Relaxed structures: ErPdAsP

Superlattices of ErPdAsP and YPdAsP were built with (100) interfaces. Each has n planes of Er and then n of Y, and n was varied. Indices refer to the conventional cell of the ordered crystal (P4/nmm). Each stands free: its atoms and lattice relaxed, so the two kinds of layer share one in-plane lattice. The two pure crystals are given unstrained, in the same structure.

ErPdAsP (P4/nmm), spin-polarized, relaxed in PBEsol+U (doubtful: the run may have ended in a false, metastable or unconverged electronic or spin state):
{"group": "P4/nmm", "origin": 2, "cell": {"a": 3.93, "c": 9.622}, "sites": [["As", "2a", 0.25, 0.75, 0], ["Er", "2c", 0.25, 0.25, 0.2375], ["P", "2c", 0.25, 0.25, 0.6497], ["Pd", "2b", 0.25, 0.75, 0.5]]}

YErPd2As2P2 (P4mm), 1 + 1 superlattice, spin-polarized, relaxed in PBEsol+U:
{"group": "P4mm", "cell": {"a": 3.9, "c": 9.43}, "sites": [["As", "2c", 0, 0.5, 0.0029], ["Er", "1b", 0.5, 0.5, 0.2389], ["P", "1a", 0, 0, 0.3382], ["P", "1b", 0.5, 0.5, 0.6584], ["Pd", "2c", 0, 0.5, 0.4981], ["Y", "1a", 0, 0, 0.7624]]}

YPdAsP (P4/nmm), relaxed in PBEsol+U:
{"group": "P4/nmm", "origin": 2, "cell": {"a": 3.903, "c": 9.524}, "sites": [["As", "2a", 0.25, 0.75, 0], ["P", "2c", 0.25, 0.25, 0.658], ["Pd", "2b", 0.25, 0.75, 0.5], ["Y", "2c", 0.25, 0.25, 0.2387]]}

YPdAsP (P4/nmm), relaxed in r2SCAN:
{"group": "P4/nmm", "origin": 2, "cell": {"a": 3.95, "c": 9.643}, "sites": [["As", "2a", 0.25, 0.75, 0], ["P", "2c", 0.25, 0.25, 0.6535], ["Pd", "2b", 0.25, 0.75, 0.5], ["Y", "2c", 0.25, 0.25, 0.2366]]}
